Computed properties of Mo8Co5Ir3 (Fmm2)

Mo8Co5Ir3 was derived from MoIr (Pmma) by replacing 62.5% of the Ir by Co in an ordered pattern.

r2SCAN: meta-GGA DFT (VASP), gave the structure
PBEsol: plane-wave DFT (VASP), relaxed for itself
SevenNet-0: machine-learned potential, relaxed for itself

Computing times, on virtual CPUs of a shared Intel Xeon server
Method | k-points | One run
r2SCAN (VASP) | 6×6×6 | not given
r2SCAN (GPAW) | 6×6×6 | 24 min on 8 CPUs
PBEsol (VASP) | 6×6×6 | not given
rMS-RPBEl (VASP) | 6×6×6 | not given
SevenNet-0 | n/a | under 1 s on 1 CPU
One run is the wall time to compute the 16-atom cell from scratch, at fixed geometry with those k-points, plus any analysis of its bands, orbitals and charges, which differs between methods.

The properties listed below are for a state with no moment on Co. The density of states is a broadened average over interpolated bands, and can be 20% or more from the value at the Fermi level itself.

Property | r2SCAN | PBEsol | SevenNet-0
Formation energy (eV/atom) | −0.010 | −0.123 | −0.129
Volume per atom (Å³) | 13.55 | 13.33 | 13.78
Density of states within 0.4 eV of E_F (states/eV per atom) | 0.86 | 0.90 | n/a

It has no band gap in r2SCAN, and the states at the Fermi level are mainly Mo d and Co d.

At 0 K, SevenNet-0 finds almost no stiffness against one strain. Its r2SCAN energy of mixing from MoIr and MoCo in the Pmma structure is +14 meV/atom.

The crystal is orthorhombic (Fmm2). Its primitive cell in extended XYZ format, in Å:
16
Lattice="-4.3332 0 -4.6862 4.3332 0 -4.6862 4.3332 -5.3382 0" pbc="T T T"
Mo -1.039 -0.019 -3.847
Mo -1.039 -2.65 -3.847
Mo 3.206 -0.019 -3.847
Mo 3.206 -2.65 -3.847
Mo 1.083 -0.004 -5.487
Mo 1.083 -2.665 -5.487
Mo -3.25 -0.015 -5.537
Mo 5.417 -2.654 -5.537
Ir 3.25 -4.004 -1.555
Ir 3.25 -4.004 -6.241
Ir 1.083 -1.335 -7.821
Co 3.28 -1.335 -6.239
Co -1.113 -1.335 -6.239
Co 1.083 -3.989 -3.163
Co 5.417 -4.018 -3.163
Co 1.083 -1.335 -3.123